Trigonal HfZrMoSe6 from first principles

This crystal was modelled from HfZrTiSe6 (P312; itself made from HfSe2 by substitution) by replacing Ti by Mo.

The geometry is from r2SCAN+rVV10 (VASP, 500 eV cutoff) under symmetry constraints. Values from rev-vdW-DF2 (VASP) follow a separate relaxation.

Computing times, on virtual CPUs of a shared Intel Xeon server
Method | k-points | One run
r2SCAN+rVV10 (VASP) | 5×5×5 | not given
rev-vdW-DF2 (VASP) | 5×5×5 | not given
OFR2 (VASP) | 5×5×5 | not given
HSE06 (VASP) | 3×3×3 | not given
PBEsol+DMFT (w2dynamics) | 6×6×6 | 11 min on 8 CPUs
One run is the wall time to compute the 9-atom cell from scratch, at fixed geometry with those k-points, plus any analysis of its bands, orbitals and charges, which differs between methods. DMFT's k-points and times are for primitive cells, which can have fewer atoms, and one run covers its bands and all the iterations of its loop.

r2SCAN+rVV10 tends to overstate a metal's moments. The density of states is a broadened average over interpolated bands, and can be 20% or more from the value at the Fermi level itself. The spins were started parallel, and another order may lie lower.

The crystal is trigonal (P312). Its primitive cell in extended XYZ format, in Å:
9
Lattice="6.358 0 0 -3.179 5.5062 0 0 0 6.1974" pbc="T T T"
Mo 0 3.671 0
Se 1.021 1.866 4.613
Se -1.021 1.866 1.585
Se -2.074 3.689 4.613
Se 2.074 3.689 1.585
Se 1.053 5.457 4.613
Se -1.053 5.457 1.585
Zr 3.179 1.835 0
Hf 0 0 0

Property | r2SCAN+rVV10 | rev-vdW-DF2
Formation energy (eV/atom) | −1.162 | −0.986
Spin moment per atom (μB) | 0.23 | 0.14
Volume per atom (Å³) | 24.11 | 23.06
Density of states at E_F (states/eV per atom) | 0.40 | 0.58

It has no band gap in r2SCAN+rVV10, and the states at the Fermi level are mainly Se p and Mo d. Dynamical mean-field theory (PBEsol+DMFT in w2dynamics; U = 3.2 eV and J = 0.53 eV on Mo d; a static U of 3 eV on Se p) describes the paramagnet at 600 K. Such results depend on U and J, and some true Mott insulators stay metals. The paramagnet is a bad metal, in which d electrons of Mo scatter too strongly to form quasiparticles, so it has no mass enhancement. It has unscreened d moments of up to 1.5 μB.